Zr2TiCo6P6 (Fmmm)

Zr2TiCo6P6 was modelled from ZrCo2P2 (I4/mmm) by replacing 33.3% of the Zr by Ti in an ordered pattern.

How was it computed?
Structure relaxed by r2SCAN in the program VASP. Relaxed separately: PBEsol (VASP) and the machine-learned potential SevenNet-0.

Computing times, on virtual CPUs of a shared Intel Xeon server
Method | k-points | One run
r2SCAN (VASP) | 7×7×7 | not given
r2SCAN (GPAW) | 7×7×7 | 53 min on 8 CPUs
PBEsol (VASP) | 7×7×7 | not given
SevenNet-0 | n/a | under 1 s on 1 CPU
PBEsol+DMFT (w2dynamics) | 8×8×8 | not given
One run is the wall time to compute the 15-atom cell from scratch, at fixed geometry with those k-points, plus any analysis of its bands, orbitals and charges, which differs between methods. DMFT's k-points and times are for primitive cells, which can have fewer atoms, and one run covers its bands and all the iterations of its loop.

r2SCAN tends to overstate a metal's moments. The formation energy's elemental references include orthorhombic P. Bulk Zr2TiCo6P6 was computed with parallel spins. At its relaxed geometry under PBEsol, one antiparallel start ends about 25 meV per magnetic atom higher, and no other order was tried. That test may not hold for r2SCAN, which finds much larger moments.

Where are the atoms?
{"space_group": "Fmmm (No. 69)", "abc_angstrom": [5.195, 9.206, 15.579], "angles": [90, 90, 90], "sites": [["P", "8h", 0, 0.3796, 0], ["P", "16m", 0, 0.1221, 0.1652], ["Co", "16j", 0.25, 0.25, 0.0824], ["Co", "8f", 0.25, 0.25, 0.25], ["Ti", "4a", 0, 0, 0], ["Zr", "8i", 0, 0, 0.3333]]}

What is known of its stability?
At 0 K, SevenNet-0 finds it unstable, with imaginary vibration at the zone centre (down to 71i cm⁻¹). Its r2SCAN energy of mixing from ZrCo2P2 and TiCo2P2 in the I4/mmm structure is +4 meV/atom.

What does the calculation predict?
Formation energy (eV/atom): r2SCAN gives −0.874, PBEsol gives −0.992, SevenNet-0 gives −0.900
Spin moment per atom (μB): r2SCAN gives 0.27, PBEsol gives 0.19
Volume per atom (Å³): r2SCAN gives 12.42, PBEsol gives 12.22, SevenNet-0 gives 12.79
Bulk modulus (GPa): SevenNet-0 gives 160

It has no band gap in r2SCAN. Dynamical mean-field theory (PBEsol+DMFT in w2dynamics; U = 7.3 eV and J = 0.88 eV on Co d; U = 3.7 eV and J = 0.57 eV on Ti d; a static U of 2 eV on P p) describes the paramagnet at 600 K. Such results depend on U and J, and some true Mott insulators stay metals. The paramagnet is a Fermi liquid. It has a mass enhancement of 1.5 and no large unscreened d moment.